Relaxed structures: LiYbPb

Films of LiYbPb with (11-20) faces were cut to different thicknesses. Each has the bulk's composition, and bare surfaces. The in-plane lattice was held at the bulk's, and all atoms relaxed.

LiYbPb (P-6m2), relaxed in r2SCAN:
{"group": "P-6m2", "cell": {"a": 4.868, "c": 10.818}, "sites": [["Li", "1a", 0, 0, 0], ["Li", "2h", "1/3", "2/3", 0.305], ["Pb", "1c", "1/3", "2/3", 0], ["Pb", "2g", 0, 0, 0.3439], ["Yb", "1f", "2/3", "1/3", 0.5], ["Yb", "2i", "2/3", "1/3", 0.1665]]}

LiYbPb (P-6m2), relaxed in PBEsol:
{"group": "P-6m2", "cell": {"a": 4.842, "c": 10.625}, "sites": [["Li", "1a", 0, 0, 0], ["Li", "2h", "1/3", "2/3", 0.3067], ["Pb", "1c", "1/3", "2/3", 0], ["Pb", "2g", 0, 0, 0.3416], ["Yb", "1f", "2/3", "1/3", 0.5], ["Yb", "2i", "2/3", "1/3", 0.1665]]}

LiYbPb (P-6m2), relaxed in r2SCAN+rVV10:
{"group": "P-6m2", "cell": {"a": 4.842, "c": 10.728}, "sites": [["Li", "1a", 0, 0, 0], ["Li", "2h", "1/3", "2/3", 0.305], ["Pb", "1c", "1/3", "2/3", 0], ["Pb", "2g", 0, 0, 0.3433], ["Yb", "1f", "2/3", "1/3", 0.5], ["Yb", "2i", "2/3", "1/3", 0.1666]]}

The (11-20) surface of LiYbPb (P-6m2), 4.8 Å film, relaxed in r2SCAN:
18
Lattice="10.8134 0 0 0 8.435 0 0 0 15.421" pbc="T T F"
Li 2.939 1.682 6.002
Li 7.874 1.682 6.002
Li 0 3.837 6.09
Pb 0 1.07 6.601
Pb 3.623 4.42 6.619
Pb 7.19 4.42 6.619
Yb 1.801 6.96 6.801
Yb 9.013 6.96 6.801
Yb 5.407 6.926 6.911
Yb 5.407 2.709 8.51
Yb 1.801 2.742 8.62
Yb 9.013 2.742 8.62
Pb 3.623 0.203 8.802
Pb 7.19 0.203 8.802
Pb 0 5.287 8.82
Li 0 8.055 9.331
Li 2.939 5.9 9.419
Li 7.874 5.9 9.419

The (11-20) surface of LiYbPb (P-6m2), 4.8 Å film, relaxed in PBEsol:
18
Lattice="10.6252 0 0 0 8.3864 0 0 0 15.421" pbc="T T F"
Li 2.958 1.657 6.077
Li 7.667 1.657 6.077
Li 0 3.83 6.131
Pb 0 1.081 6.641
Pb 3.574 4.381 6.695
Pb 7.051 4.381 6.695
Yb 1.763 6.915 6.734
Yb 8.862 6.915 6.734
Yb 5.313 6.922 6.755
Pb 3.574 0.188 8.726
Pb 7.051 0.188 8.726
Yb 1.763 2.721 8.687
Yb 5.313 2.729 8.666
Yb 8.862 2.721 8.687
Pb 0 5.274 8.78
Li 2.958 5.85 9.343
Li 7.667 5.85 9.343
Li 0 8.023 9.29

The (11-20) surface of LiYbPb (P-6m2), 7.3 Å film, relaxed in r2SCAN:
27
Lattice="10.8134 0 0 0 8.435 0 0 0 17.8419" pbc="T T F"
Li 2.822 1.725 6.075
Li 7.992 1.725 6.075
Li 0 3.783 6.225
Pb 0 1.074 6.418
Pb 3.821 4.353 6.499
Pb 6.993 4.353 6.499
Yb 5.407 7.156 6.477
Yb 1.823 6.919 6.749
Yb 8.99 6.919 6.749
Pb 3.681 0.092 8.921
Pb 7.133 0.092 8.921
Yb 5.407 2.736 8.921
Yb 1.835 2.777 8.921
Yb 8.979 2.777 8.921
Pb 0 5.408 8.921
Li 3.746 5.695 8.921
Li 7.067 5.695 8.921
Li 0 8.368 8.921
Yb 1.823 6.919 11.093
Yb 8.99 6.919 11.093
Pb 3.821 4.353 11.343
Pb 6.993 4.353 11.343
Pb 0 1.074 11.424
Yb 5.407 7.156 11.365
Li 0 3.783 11.617
Li 2.822 1.725 11.767
Li 7.992 1.725 11.767

The (11-20) surface of LiYbPb (P-6m2), 7.3 Å film, relaxed in PBEsol:
27
Lattice="10.6252 0 0 0 8.3864 0 0 0 17.8419" pbc="T T F"
Li 2.869 1.646 6.186
Li 7.756 1.646 6.186
Li 0 3.815 6.235
Pb 0 1.104 6.455
Pb 3.737 4.318 6.527
Pb 6.888 4.318 6.527
Yb 5.313 7.134 6.487
Yb 1.783 6.88 6.695
Yb 8.842 6.88 6.695
Pb 3.575 0.09 8.921
Pb 7.05 0.09 8.921
Yb 5.313 2.714 8.921
Yb 1.791 2.789 8.921
Yb 8.834 2.789 8.921
Pb 0 5.414 8.921
Li 3.667 5.678 8.921
Li 6.958 5.678 8.921
Li 0 8.304 8.921
Yb 1.783 6.88 11.147
Yb 8.842 6.88 11.147
Pb 3.737 4.318 11.315
Pb 6.888 4.318 11.315
Pb 0 1.104 11.387
Yb 5.313 7.134 11.355
Li 0 3.815 11.607
Li 2.869 1.646 11.656
Li 7.756 1.646 11.656

The (11-20) surface of LiYbPb (P-6m2), 9.7 Å film, relaxed in r2SCAN:
36
Lattice="10.8134 0 0 0 8.435 0 0 0 20.2629" pbc="T T F"
Li 2.87 1.707 6.07
Li 7.943 1.707 6.07
Li 0 3.869 6.179
Pb 0 1.133 6.518
Pb 3.675 4.361 6.51
Pb 7.138 4.361 6.51
Yb 5.407 6.925 6.578
Yb 1.813 6.976 6.707
Yb 9 6.976 6.707
Pb 3.739 0.069 8.789
Pb 7.074 0.069 8.789
Yb 1.803 2.771 8.813
Yb 9.011 2.771 8.813
Yb 5.407 2.874 8.782
Pb 0 5.494 8.835
Li 0 8.331 9.046
Li 3.38 5.651 9.062
Li 7.433 5.651 9.062
Li 3.38 1.434 11.201
Li 7.433 1.434 11.201
Li 0 4.114 11.217
Pb 0 1.276 11.428
Yb 1.803 6.989 11.45
Yb 9.011 6.989 11.45
Pb 3.739 4.286 11.473
Pb 7.074 4.286 11.473
Yb 5.407 7.092 11.481
Yb 1.813 2.759 13.556
Yb 9 2.759 13.556
Yb 5.407 2.707 13.685
Pb 0 5.351 13.745
Pb 3.675 0.144 13.753
Pb 7.138 0.144 13.753
Li 0 8.087 14.084
Li 2.87 5.924 14.193
Li 7.943 5.924 14.193

The (11-20) surface of LiYbPb (P-6m2), 9.7 Å film, relaxed in PBEsol:
36
Lattice="10.6252 0 0 0 8.3864 0 0 0 20.2629" pbc="T T F"
Li 2.928 1.631 6.175
Li 7.698 1.631 6.175
Li 0 3.886 6.205
Pb 0 1.15 6.539
Pb 3.607 4.323 6.545
Pb 7.018 4.323 6.545
Yb 5.313 6.903 6.595
Yb 1.773 6.932 6.669
Yb 8.852 6.932 6.669
Pb 3.635 0.07 8.795
Pb 6.991 0.07 8.795
Yb 1.764 2.77 8.829
Yb 8.862 2.77 8.829
Yb 5.313 2.856 8.838
Pb 0 5.483 8.841
Li 0 8.294 9.042
Li 3.312 5.63 9.059
Li 7.313 5.63 9.059
Li 3.312 1.436 11.204
Li 7.313 1.436 11.204
Li 0 4.1 11.221
Pb 0 1.29 11.422
Yb 1.764 6.963 11.434
Yb 5.313 7.049 11.425
Yb 8.862 6.963 11.434
Pb 3.635 4.264 11.468
Pb 6.991 4.264 11.468
Yb 1.773 2.739 13.594
Yb 8.852 2.739 13.594
Pb 3.607 0.129 13.718
Pb 7.018 0.129 13.718
Yb 5.313 2.71 13.668
Pb 0 5.343 13.724
Li 2.928 5.824 14.088
Li 7.698 5.824 14.088
Li 0 8.079 14.057

The (11-20) surface of LiYbPb (P-6m2), 9.7 Å film, relaxed in r2SCAN+rVV10:
36
Lattice="10.7258 0 0 0 8.3865 0 0 0 20.2629" pbc="T T F"
Li 2.867 1.689 6.074
Li 7.859 1.689 6.074
Li 0 3.855 6.169
Pb 0 1.131 6.535
Pb 3.651 4.335 6.531
Pb 7.075 4.335 6.531
Yb 5.363 6.905 6.585
Yb 1.797 6.934 6.71
Yb 8.929 6.934 6.71
Pb 3.699 0.064 8.804
Pb 7.027 0.064 8.804
Yb 1.788 2.755 8.816
Yb 8.938 2.755 8.816
Yb 5.363 2.853 8.803
Pb 0 5.465 8.845
Li 0 8.281 9.05
Li 3.343 5.621 9.063
Li 7.383 5.621 9.063
Li 3.343 1.427 11.199
Li 7.383 1.427 11.199
Li 0 4.088 11.213
Pb 0 1.272 11.418
Yb 1.788 6.948 11.447
Yb 8.938 6.948 11.447
Pb 3.699 4.257 11.459
Pb 7.027 4.257 11.459
Yb 5.363 7.046 11.46
Yb 1.797 2.741 13.553
Yb 8.929 2.741 13.553
Pb 3.651 0.142 13.732
Pb 7.075 0.142 13.732
Yb 5.363 2.711 13.678
Pb 0 5.324 13.727
Li 0 8.048 14.094
Li 2.867 5.882 14.189
Li 7.859 5.882 14.189
